Crystal record: VNbMo6 (Amm2)

This crystal was derived from TiNbMo6 (Amm2) by replacing Ti by V.

r2SCAN: meta-GGA DFT (our DFT code), gave the structure
PBEsol: plane-wave DFT (our DFT code), relaxed for itself

Computing times, on virtual CPUs of a shared AMD EPYC server
Method | k-points | One run
r2SCAN (our DFT code) | 9×8×8 | 2 min on 1 CPU
PBEsol (our DFT code) | 9×8×8 | 78 s on 1 CPU
TPSS (VASP) | 9×8×8 | not given
HSE06 (our DFT code) | 7×7×7 | 78 s on 6 CPUs
One run is the wall time to compute the 8-atom cell from scratch, at fixed geometry with those k-points, plus any analysis of its bands, orbitals and charges, which differs between methods.

The resistivity is only the part that phonons cause in a perfect, ordered crystal, by the Boltzmann equation with harmonic phonons and no thermal expansion. In tests, half of 74 compounds measured 1.1 to 2 times r2SCAN's value, or 1.2 to 2.1 times PBEsol's, in part from their defects. A quarter measured more, carbides often several times as much, and a few about a third less than was computed. The mean over directions is the inverse of the mean conductivity, and is near a polycrystal's value.

Property | Method and value
Formation energy (eV/atom) | r2SCAN gives −0.085, PBEsol gives −0.081
Volume per atom (Å³) | r2SCAN gives 15.58, PBEsol gives 15.26
Resistivity from phonons at 300 K (mean over directions), in μΩ cm | r2SCAN gives 5.32, PBEsol gives 5.14
Bulk modulus (GPa) | PBEsol gives 259

It has no band gap in r2SCAN, and the states at the Fermi level are mainly Mo d. It has none in HSE06 either.

At 0 K, r2SCAN finds no imaginary vibration in a supercell of 96 atoms.

data_VNbMo6
_symmetry_space_group_name_H-M 'Amm2'
_symmetry_Int_Tables_number 38
_cell_length_a 4.447
_cell_length_b 6.299
_cell_length_c 8.9
_cell_angle_alpha 90
_cell_angle_beta 90
_cell_angle_gamma 90
loop_
_atom_site_label
_atom_site_fract_x
_atom_site_fract_y
_atom_site_fract_z
V1 0 0 0.9996
Nb1 0.5 0 0.7522
Mo1 0 0 0.4999
Mo2 0.5 0 0.2475
Mo3 0 0.2474 0.2497
Mo4 0.5 0.2482 0.0003